Relaxed structures: ZrNbMo2N4

Biaxial strain was applied to ZrNbMo2N4 in the (001) plane. Positive strain is tensile. Indices refer to the conventional cell of the ordered crystal (P2/m). On the hexagonal axes of the simpler crystal in which Zr and Nb aren't told apart, (001) is of the type {0001}. The atoms and the rest of the lattice relaxed, so that the only stress is the imposed one.

ZrNbMo2N4 (P2/m), -1.5% biaxial strain in the (001) plane, relaxed in PBEsol:
{"group": "P2/m", "cell": {"a": 4.949, "b": 2.855, "c": 5.807, "beta": 90.04}, "sites": [["Mo", "1c", 0, 0, 0.5], ["Mo", "1h", 0.5, 0.5, 0.5], ["N", "2m", 0.3374, 0, 0.2587], ["N", "2n", 0.1712, 0.5, 0.7383], ["Nb", "1e", 0.5, 0.5, 0], ["Zr", "1a", 0, 0, 0]]}

ZrNbMo2N4 (P2/m), -0.75% biaxial strain in the (001) plane, relaxed in PBEsol:
{"group": "P2/m", "cell": {"a": 4.986, "b": 2.876, "c": 5.787, "beta": 90.04}, "sites": [["Mo", "1c", 0, 0, 0.5], ["Mo", "1h", 0.5, 0.5, 0.5], ["N", "2m", 0.3375, 0, 0.2585], ["N", "2n", 0.1713, 0.5, 0.7385], ["Nb", "1e", 0.5, 0.5, 0], ["Zr", "1a", 0, 0, 0]]}

ZrNbMo2N4 (P2/m), +0.75% biaxial strain in the (001) plane, relaxed in PBEsol:
{"group": "P2/m", "cell": {"a": 5.062, "b": 2.92, "c": 5.746, "beta": 90.05}, "sites": [["Mo", "1c", 0, 0, 0.5], ["Mo", "1h", 0.5, 0.5, 0.5], ["N", "2m", 0.3378, 0, 0.2581], ["N", "2n", 0.1716, 0.5, 0.739], ["Nb", "1e", 0.5, 0.5, 0], ["Zr", "1a", 0, 0, 0]]}

ZrNbMo2N4 (P2/m), +1.5% biaxial strain in the (001) plane, relaxed in PBEsol:
{"group": "P2/m", "cell": {"a": 5.099, "b": 2.942, "c": 5.725, "beta": 90.05}, "sites": [["Mo", "1c", 0, 0, 0.5], ["Mo", "1h", 0.5, 0.5, 0.5], ["N", "2m", 0.338, 0, 0.2577], ["N", "2n", 0.1718, 0.5, 0.7393], ["Nb", "1e", 0.5, 0.5, 0], ["Zr", "1a", 0, 0, 0]]}

ZrNbMo2N4 (P2/m), +1.5% biaxial strain in the (001) plane, other dimensions held, relaxed in PBEsol:
{"group": "P2/m", "cell": {"a": 5.099, "b": 2.942, "c": 5.766, "beta": 90.05}, "sites": [["Mo", "1c", 0, 0, 0.5], ["Mo", "1h", 0.5, 0.5, 0.5], ["N", "2m", 0.3379, 0, 0.258], ["N", "2n", 0.1717, 0.5, 0.739], ["Nb", "1e", 0.5, 0.5, 0], ["Zr", "1a", 0, 0, 0]]}
